Computed properties of SrCuAlSi2 (I-4m2)

SrCuAlSi2 was modelled from BaCuAlSi2 (I-4m2) by replacing Ba by Sr.

The geometry is from r2SCAN (our DFT code, 500 eV cutoff) under symmetry constraints. Values from PBEsol (our DFT code) follow a separate relaxation.

Computing times, on virtual CPUs of a shared AMD EPYC server
Method | k-points | One run
r2SCAN (our DFT code) | 9×9×9 | 46 s on 1 CPU
PBEsol (our DFT code) | 9×9×9 | 35 s on 1 CPU
v2-sregTM (VASP) | 9×9×9 | not given
HSE12s (our DFT code) | 7×7×7 | 89 s on 2 CPUs
One run is the wall time to compute the 5-atom cell from scratch, at fixed geometry with those k-points, plus any analysis of its bands, orbitals and charges, which differs between methods.

The plasma energy is the unscreened one, from the bands' slopes on the Fermi surface, which was sampled on a fine grid of its own, and not on the k-mesh. It is not the plasmon's energy, which is shifted by transitions between bands. Among metals that have been measured, Drude fits to optical data mostly come within 10% of such values for simple and noble metals. They are up to about 40% lower for transition metals and their compounds, and lower still for strongly correlated ones. The mean over directions is a root mean square. The product ρλ of resistivity and mean free path follows from the Fermi surface alone, which was sampled on a fine grid of its own, and not on the k-mesh. It assumes one mean free path λ for all electrons, and gives neither ρ nor λ by itself. The smaller it is, the less resistivity a thin film's or wire's surfaces add. As a guide to real films it is rough: among metals that have been measured, fits to resistivity against thickness match it for some, and are larger for most, at times tenfold. The mean over directions is a harmonic one.

{"space_group": "I-4m2 (No. 119)", "abc_angstrom": [4.241, 4.241, 10.254], "angles": [90, 90, 90], "sites": [["Al", "2c", 0, 0.5, 0.25], ["Si", "4e", 0, 0, 0.3815], ["Cu", "2d", 0.5, 0, 0.25], ["Sr", "2a", 0, 0, 0]]}

At 0 K, PBEsol finds it unstable, with imaginary vibration at the zone centre (down to 31i cm⁻¹).

Property | Method and value
Formation energy (eV/atom) | r2SCAN gives −0.364, PBEsol gives −0.373
Volume per atom (Å³) | r2SCAN gives 18.44, PBEsol gives 18.02
Drude plasma energy (mean over directions), in eV | r2SCAN gives 3.38, PBEsol gives 3.54
Resistivity times mean free path, ρλ (mean over directions), in 10⁻¹⁶ Ω m² | r2SCAN gives 32.0, PBEsol gives 26.5

It has no band gap in r2SCAN. It has none in HSE12s either. With a finer grid through the Fermi surface, r2SCAN gives a Drude plasma energy (mean over directions) of 3.46 eV.